Crystal record: InBAsSb (Pm)

InBAsSb was modelled from InGaAsSb (Pm; itself made from GaSb by substitution) by replacing Ga by B.

How was it computed?
Structure relaxed by r2SCAN in the program VASP. Relaxed separately: PBEsol (VASP) and the machine-learned potential PET-MAD-S 1.6.

Computing times, on virtual CPUs of a shared server
Method | k-points | One run
r2SCAN (VASP) | 6×10×6 | not given
r2SCAN (GPAW) | 6×10×6 | 5.6 min on 8 CPUs
PBEsol (VASP) | 6×10×6 | not given
PET-MAD-S 1.6 | n/a | under 1 s on 1 CPU
One run is the wall time to compute the 8-atom cell from scratch, at fixed geometry with those k-points, plus any analysis of its bands, orbitals and charges, which differs between methods.

The density of states is a broadened average over interpolated bands, and can be 20% or more from the value at the Fermi level itself.

Where are the atoms?
The crystal is monoclinic (Pm). Its primitive cell in extended XYZ format, in Å:
8
Lattice="7.1687 0 -0.2635 0 3.9255 0 -2.6382 0 6.6723" pbc="T T T"
B 4.469 0 6.303
B 2.296 0 3.272
As -1.705 1.963 6.045
As 2.419 0 5.437
In -1.295 1.963 3.504
In 0.956 1.963 6.425
Sb 0.156 0 2.288
Sb 3.284 1.963 2.501

What does the calculation predict?
Method | Formation energy (eV/atom) | Volume per atom (Å³) | Bulk modulus (GPa) | Density of states at E_F (states/eV per atom)
r2SCAN | 0.241 | 23.13 | n/a | 0.09
PBEsol | 0.330 | 22.62 | n/a | 0.13
PET-MAD-S 1.6 | 0.215 | 22.86 | 70 | n/a

It has no band gap in r2SCAN.

What is known of its stability?
At 0 K, PET-MAD-S 1.6 finds no imaginary vibration in a supercell of 16 atoms. In r2SCAN it is unstable against its elements.